Relaxed structures: WMo2

Films of WMo2 with (010) faces were cut to different thicknesses. Each has the bulk's composition, and bare surfaces. Indices refer to the conventional cell of the ordered crystal (Fmmm). On the cubic axes of the simpler crystal in which Mo and W aren't told apart, (010) is of the type {110}. The in-plane lattice was held at the bulk's, and all atoms relaxed.

The (010) surface of WMo2 (Fmmm), 4.4 Å film, relaxed in r2SCAN (VASP):
6
Lattice="6.8853 -0.0031 0 -0.7242 3.0768 0 0 0 15.2193" pbc="T T F"
Mo 2.171 0.511 6.597
W -0.362 1.538 6.587
Mo 3.99 2.563 6.597
W 0 0 8.632
Mo 4.353 1.024 8.622
Mo 1.809 2.049 8.622

The (010) surface of WMo2 (Fmmm), 6.7 Å film, relaxed in r2SCAN (VASP):
9
Lattice="6.8853 -0.0031 0 -0.7242 3.0768 0 0 0 17.4386" pbc="T T F"
Mo 2.174 0.512 6.561
W -0.362 1.538 6.564
Mo 3.987 2.562 6.561
W 0 0 8.719
Mo 4.345 1.023 8.719
Mo 1.816 2.051 8.719
Mo 2.174 0.512 10.878
W -0.362 1.538 10.874
Mo 3.987 2.562 10.878

The (010) surface of WMo2 (Fmmm), 8.9 Å film, relaxed in r2SCAN (VASP):
12
Lattice="6.8853 -0.0031 0 -0.7242 3.0768 0 0 0 19.658" pbc="T T F"
W -0.362 1.538 6.546
Mo 2.16 0.508 6.551
Mo 4.001 2.565 6.551
W 0 0 8.708
Mo 4.348 1.023 8.698
Mo 1.814 2.05 8.698
Mo 2.176 0.512 10.96
W -0.362 1.538 10.95
Mo 3.986 2.562 10.96
W 0 0 13.112
Mo 4.363 1.027 13.106
Mo 1.798 2.047 13.106

The (010) surface of WMo2 (Fmmm), 11.1 Å film, relaxed in r2SCAN (VASP):
15
Lattice="6.8853 -0.0031 0 -0.7242 3.0768 0 0 0 21.8773" pbc="T T F"
Mo 2.163 0.509 6.557
W -0.362 1.538 6.551
Mo 3.998 2.565 6.557
W 0 0 8.696
Mo 4.348 1.023 8.689
Mo 1.813 2.05 8.689
Mo 2.178 0.513 10.939
W -0.362 1.538 10.939
Mo 3.983 2.561 10.939
W 0 0 13.181
Mo 4.348 1.023 13.188
Mo 1.813 2.05 13.188
Mo 2.163 0.509 15.32
W -0.362 1.538 15.327
Mo 3.998 2.565 15.32
